Sn2SSe3 (Pmn21)

The starting structure is a calculated one from the Open Quantum Materials Database.

How was it computed?
The geometry is from HSE06+D3 (VASP, 450 eV cutoff) under symmetry constraints. Values from r2SCAN+D3(BJ) (VASP) and the machine-learned potential PET-OMat-S+D3(BJ) follow a separate relaxation.

Computing times, on virtual CPUs of a shared Intel Xeon server
Method | k-points | One run
HSE06+D3 (VASP) | 5×3×2 | 9.3 min on 16 CPUs
r2SCAN+D3(BJ) (VASP) | 7×4×2 | 2.6 min on 4 CPUs
r2SCAN+rVV10 (VASP) | 7×4×2 | 7.4 min on 2 CPUs
MGGAC (VASP) | 7×4×2 | 8.4 min on 1 CPU
HSEsol (VASP) | 5×3×2 | 8.1 min on 16 CPUs
PET-OMat-S+D3(BJ) | n/a | under 1 s on 1 CPU
One run is the wall time to compute the 12-atom cell from scratch, at fixed geometry with those k-points, plus any analysis of its bands, orbitals and charges, which differs between methods. Semilocal runs correct the energies, forces and stresses of HSE06+D3 (VASP) and HSEsol (VASP) for a coarse k-mesh, and a single run's time leaves them out.

The formation energy's elemental references include the S8 molecule. HSE06+D3 (VASP): In tests on layered crystals, this functional mostly had a layer's own lattice within 1%, but put the layers 2 to 3% too far apart. The HSE06+D3 k-mesh is coarse, which can put its gap about 0.05 eV off.

Where are the atoms?
The crystal is orthorhombic (Pmn21). Its primitive cell in fractional coordinates:
a, b, c = 3.773, 6.527, 12.672 Å; α, β, γ = 90°, 90°, 90°
S 0 0.7506 0.1116
S 0.5 0.2494 0.6116
Se 0 0.082 0.3759
Se 0.5 0.918 0.8759
Se 0 0.4159 0.8763
Se 0.5 0.5841 0.3763
Se 0 0.7493 0.6248
Se 0.5 0.2507 0.1248
Sn 0 0.0817 0.0004
Sn 0.5 0.9183 0.5004
Sn 0 0.4144 0.4997
Sn 0.5 0.5856 0.9997

What does the calculation predict?
Method | Band gap (eV) | Formation energy (eV/atom) | Volume per atom (Å³) | Bulk modulus (GPa)
HSE06+D3 | 1.38 | n/a | 26.00 | n/a
r2SCAN+D3(BJ) | 0.89 | −0.468 | 25.54 | n/a
PET-OMat-S+D3(BJ) | n/a | −0.416 | 25.04 | 36

In HSE06+D3 the gap is indirect. Rev-vdW-DF2 in the program Quantum ESPRESSO disagrees on the band gap, giving 0.35 eV. All-electron LDA (VWN) in the program FLEUR disagrees on the band gap, giving 0.54 eV.

What is known of its stability?
At 0 K, PET-OMat-S+D3(BJ) finds no imaginary vibration in a supercell of 48 atoms.